Relaxed structures: Ti2SSe3

In Ti2SSe3, one Ti atom in 8 (next to 6 Se) was replaced by Sc, Ta or W. All runs used one cell of 24 atoms, in which the atoms and the lattice relaxed.

Sc substituting for Ti (next to 6 Se) in Ti2SSe3 (P3m1), 1 in 8, relaxed in PBE+D3(BJ) (VASP):
{"group": "P3m1", "cell": {"a": 6.92, "c": 11.951}, "sites": [["S", "1a", 0, 0, 0.1233], ["S", "3d", 0.0006, 0.5003, 0.1232], ["Sc", "1a", 0, 0, 0.7533], ["Se", "1a", 0, 0, 0.3788], ["Se", "1c", "2/3", "1/3", 0.6211], ["Se", "1c", "2/3", "1/3", 0.8852], ["Se", "3d", 0.1728, 0.3457, 0.8904], ["Se", "3d", 0.1729, 0.3458, 0.6167], ["Se", "3d", 0.5006, 0.0013, 0.3778], ["Ti", "1c", "2/3", "1/3", 0.2368], ["Ti", "3d", 0.0043, 0.5021, 0.7534], ["Ti", "3d", 0.1665, 0.333, 0.239]]}

Ta substituting for Ti (next to 6 Se) in Ti2SSe3 (P3m1), 1 in 8, relaxed in PBE+D3(BJ) (VASP):
{"group": "P3m1", "cell": {"a": 6.817, "c": 12.193}, "sites": [["S", "1a", 0, 0, 0.1236], ["S", "3d", 0.5001, 0.0002, 0.1237], ["Se", "1a", 0, 0, 0.3767], ["Se", "1c", "2/3", "1/3", 0.6196], ["Se", "1c", "2/3", "1/3", 0.8875], ["Se", "3d", 0.0002, 0.5001, 0.3767], ["Se", "3d", 0.1675, 0.3351, 0.8886], ["Se", "3d", 0.1675, 0.3351, 0.6184], ["Ta", "1a", 0, 0, 0.7533], ["Ti", "1c", "2/3", "1/3", 0.2392], ["Ti", "3d", 0.1667, 0.3333, 0.239], ["Ti", "3d", 0.5009, 0.0019, 0.7537]]}

W substituting for Ti (next to 6 Se) in Ti2SSe3 (P3m1), 1 in 8, relaxed in PBE+D3(BJ) (VASP):
{"group": "P3m1", "cell": {"a": 6.777, "c": 12.168}, "sites": [["S", "1a", 0, 0, 0.1232], ["S", "3d", 0.0002, 0.5001, 0.1228], ["Se", "1a", 0, 0, 0.3772], ["Se", "1c", "2/3", "1/3", 0.6178], ["Se", "1c", "2/3", "1/3", 0.8895], ["Se", "3d", 0.0003, 0.5002, 0.3772], ["Se", "3d", 0.1652, 0.3305, 0.8878], ["Se", "3d", 0.1652, 0.3305, 0.6193], ["Ti", "1c", "2/3", "1/3", 0.2388], ["Ti", "3d", 0.1668, 0.3336, 0.239], ["Ti", "3d", 0.5018, 0.0036, 0.7539], ["W", "1a", 0, 0, 0.7533]]}
